Relaxed structures: CuAgCl2

In CuAgCl2, a fraction x of the Cu atoms was replaced by Na. Every composition used one cell of 12 atoms with 3 of these sites, and the atoms and the lattice relaxed.

CuAgCl2 (started in P-4m2), relaxed in LDA (SIESTA):
{"group": "C2", "cell": {"a": 5.22, "b": 5.218, "c": 6.106, "beta": 90.01}, "sites": [["Ag", "2b", 0, 0.4998, 0.5], ["Cl", "4c", 0.2499, 0.75, 0.7834], ["Cu", "2a", 0, 0.0002, 0]]}

NaCu2Ag3Cl6 (C2), relaxed in r2SCAN (our DFT code):
{"group": "C2", "cell": {"a": 13.403, "b": 5.63, "c": 8.294, "beta": 112.4}, "sites": [["Ag", "2b", 0, 0.9866, 0.5], ["Ag", "4c", 0.1602, 0.5201, 0.8078], ["Cl", "4c", 0.0155, 0.275, 0.2629], ["Cl", "4c", 0.1775, 0.7568, 0.5567], ["Cl", "4c", 0.1783, 0.7156, 0.1017], ["Cu", "4c", 0.17, 0.4972, 0.3304], ["Na", "2a", 0, 0.984, 0]]}

Na2CuAg3Cl6 (C2), relaxed in r2SCAN (our DFT code):
{"group": "C2", "cell": {"a": 12.468, "b": 6.168, "c": 8.197, "beta": 101.6}, "sites": [["Ag", "2b", 0, 0.0008, 0.5], ["Ag", "4c", 0.1689, 0.5012, 0.8271], ["Cl", "4c", 0.0087, 0.2241, 0.7714], ["Cl", "4c", 0.1536, 0.7848, 0.0598], ["Cl", "4c", 0.1673, 0.7422, 0.5712], ["Cu", "2a", 0, 0.0063, 0], ["Na", "4c", 0.1626, 0.4942, 0.3045]]}
